Relaxed structures: Ag9GaSn17

A second Ga atom was put on Sn sites at different distances from the first, in Ga-doped AgSn2. All runs used one cell of 27 atoms, in which the atoms and the lattice relaxed.

Ag9GaSn17 (I4mm), relaxed in r2SCAN:
{"group": "I4mm", "cell": {"a": 9.475, "c": 14.132}, "sites": [["Ag", "2a", 0, 0, 0.6675], ["Ag", "8c", 0.1662, 0.1662, 0.167], ["Ag", "8d", 0, 0.3352, 0.6639], ["Ga", "2a", 0, 0, 0.037], ["Sn", "2a", 0, 0, 0.3149], ["Sn", "8c", 0.166, 0.166, 0.8159], ["Sn", "8c", 0.1668, 0.1668, 0.5195], ["Sn", "8d", 0, 0.3225, 0.0169], ["Sn", "8d", 0, 0.3345, 0.3119]]}

Ag9GaSn17 (I4mm), relaxed in PBEsol (doubtful: it relaxed to a cell whose proportions differ from the given one's by over 8%):
{"group": "I4mm", "cell": {"a": 9.601, "c": 13.219}, "sites": [["Ag", "2a", 0, 0, 0.667], ["Ag", "8c", 0.1621, 0.1621, 0.1654], ["Ag", "8d", 0, 0.3342, 0.6658], ["Ga", "2a", 0, 0, 0.0192], ["Sn", "2a", 0, 0, 0.3194], ["Sn", "8c", 0.1661, 0.1661, 0.8175], ["Sn", "8c", 0.1673, 0.1673, 0.5181], ["Sn", "8d", 0, 0.3276, 0.0167], ["Sn", "8d", 0, 0.3331, 0.3151]]}

Ag9Ga2Sn16 (Cm), close pair, relaxed in r2SCAN:
{"group": "Cm", "cell": {"a": 16.66, "b": 9.544, "c": 9.571, "beta": 124.93}, "sites": [["Ag", "2a", 0.1674, 0.5, 0.0043], ["Ag", "2a", 0.1675, 0.5, 0.3308], ["Ag", "2a", 0.1715, 0.5, 0.6714], ["Ag", "4b", 0.1668, 0.1604, 0.6668], ["Ag", "4b", 0.1699, 0.1633, 0.3443], ["Ag", "4b", 0.17, 0.1633, 0.9953], ["Ga", "2a", 0.3092, 0, 0.6535], ["Ga", "2a", 0.3094, 0, 0.9633], ["Sn", "2a", 0.0138, 0, 0.6816], ["Sn", "2a", 0.0138, 0, 0.3475], ["Sn", "2a", 0.0291, 0, 0.0297], ["Sn", "2a", 0.3145, 0, 0.3137], ["Sn", "4b", 0.0086, 0.3345, 0.0098], ["Sn", "4b", 0.0189, 0.3352, 0.6873], ["Sn", "4b", 0.019, 0.3351, 0.3526], ["Sn", "4b", 0.3155, 0.3309, 0.3146], ["Sn", "4b", 0.3166, 0.3259, 0.9815], ["Sn", "4b", 0.3166, 0.3256, 0.6499]]}

Ag9Ga2Sn16 (Cm), close pair, relaxed in PBEsol:
{"group": "Cm", "cell": {"a": 16.308, "b": 9.528, "c": 9.569, "beta": 125.91}, "sites": [["Ag", "2a", 0.1644, 0.5, 0.3311], ["Ag", "2a", 0.166, 0.5, 0.0013], ["Ag", "2a", 0.166, 0.5, 0.664], ["Ag", "4b", 0.1641, 0.1591, 0.3308], ["Ag", "4b", 0.1643, 0.1614, 0.657], ["Ag", "4b", 0.1643, 0.1614, 0.0051], ["Ga", "2a", 0.0179, 0, 0.0265], ["Ga", "2a", 0.0179, 0, 0.3428], ["Sn", "2a", 0.0175, 0, 0.6842], ["Sn", "2a", 0.312, 0, 0.9786], ["Sn", "2a", 0.3197, 0, 0.652], ["Sn", "2a", 0.3197, 0, 0.3206], ["Sn", "4b", 0.0162, 0.3269, 0.0173], ["Sn", "4b", 0.0162, 0.3269, 0.3486], ["Sn", "4b", 0.0198, 0.3317, 0.6865], ["Sn", "4b", 0.3174, 0.3341, 0.6512], ["Sn", "4b", 0.3174, 0.3342, 0.3168], ["Sn", "4b", 0.3197, 0.335, 0.9863]]}

Ag9Ga2Sn16 (I4mm), middle pair, relaxed in r2SCAN:
{"group": "I4mm", "cell": {"a": 9.545, "c": 13.669}, "sites": [["Ag", "2a", 0, 0, 0.6667], ["Ag", "8c", 0.1607, 0.1607, 0.1666], ["Ag", "8d", 0, 0.3318, 0.6667], ["Ga", "2a", 0, 0, 0.0219], ["Ga", "2a", 0, 0, 0.3113], ["Sn", "8c", 0.1661, 0.1661, 0.819], ["Sn", "8c", 0.1661, 0.1661, 0.5143], ["Sn", "8d", 0, 0.3271, 0.3134], ["Sn", "8d", 0, 0.3272, 0.0199]]}

Ag9Ga2Sn16 (I4mm), middle pair, relaxed in PBEsol:
{"group": "I4mm", "cell": {"a": 9.549, "c": 13.189}, "sites": [["Ag", "2a", 0, 0, 0.6669], ["Ag", "8c", 0.159, 0.159, 0.1666], ["Ag", "8d", 0, 0.3351, 0.6667], ["Ga", "2a", 0, 0, 0.0167], ["Ga", "2a", 0, 0, 0.3164], ["Sn", "8c", 0.1661, 0.1661, 0.5156], ["Sn", "8c", 0.1662, 0.1662, 0.8178], ["Sn", "8d", 0, 0.3273, 0.0172], ["Sn", "8d", 0, 0.3273, 0.3161]]}

Ag9Ga2Sn16 (Cm), far pair, relaxed in r2SCAN:
{"group": "Cm", "cell": {"a": 13.482, "b": 13.525, "c": 9.576, "beta": 134.47}, "sites": [["Ag", "2a", 0.1658, 0.5, 0.9978], ["Ag", "2a", 0.3365, 0, 0.0003], ["Ag", "2a", 0.4974, 0.5, 0.9996], ["Ag", "4b", 0.0037, 0.3388, 0.0059], ["Ag", "4b", 0.1706, 0.167, 0.0086], ["Ag", "4b", 0.3351, 0.3392, 0.0054], ["Ga", "2a", 0.1391, 0.5, 0.281], ["Ga", "2a", 0.4726, 0.5, 0.2805], ["Sn", "2a", 0.0119, 0, 0.6872], ["Sn", "2a", 0.1793, 0.5, 0.6823], ["Sn", "2a", 0.3144, 0, 0.2974], ["Sn", "2a", 0.3404, 0, 0.6843], ["Sn", "4b", 0.0232, 0.3339, 0.7106], ["Sn", "4b", 0.1446, 0.164, 0.2992], ["Sn", "4b", 0.1873, 0.1676, 0.7075], ["Sn", "4b", 0.3165, 0.3422, 0.3022], ["Sn", "4b", 0.3557, 0.3323, 0.707], ["Sn", "4b", 0.4848, 0.1644, 0.2986]]}

Ag9Ga2Sn16 (Cm), far pair, relaxed in PBEsol:
{"group": "Cm", "cell": {"a": 13.223, "b": 13.508, "c": 9.438, "beta": 134.44}, "sites": [["Ag", "2a", 0.004, 0, 0.0102], ["Ag", "2a", 0.1604, 0.5, 0.3231], ["Ag", "2a", 0.3326, 0, 0.6667], ["Ag", "4b", 0.1659, 0.1613, 0.3364], ["Ag", "4b", 0.3309, 0.3306, 0.6667], ["Ag", "4b", 0.4961, 0.1614, 0.997], ["Ga", "2a", 0.0205, 0, 0.3339], ["Ga", "2a", 0.3535, 0, 0.9999], ["Sn", "2a", 0.1582, 0.5, 0.0037], ["Sn", "2a", 0.1865, 0.5, 0.6667], ["Sn", "2a", 0.321, 0, 0.3292], ["Sn", "2a", 0.4847, 0.5, 0.6664], ["Sn", "4b", 0.0147, 0.335, 0.3279], ["Sn", "4b", 0.1488, 0.1667, 0.9993], ["Sn", "4b", 0.1813, 0.1594, 0.6669], ["Sn", "4b", 0.316, 0.3333, 0.3337], ["Sn", "4b", 0.3536, 0.3351, 0.0059], ["Sn", "4b", 0.482, 0.1656, 0.6665]]}
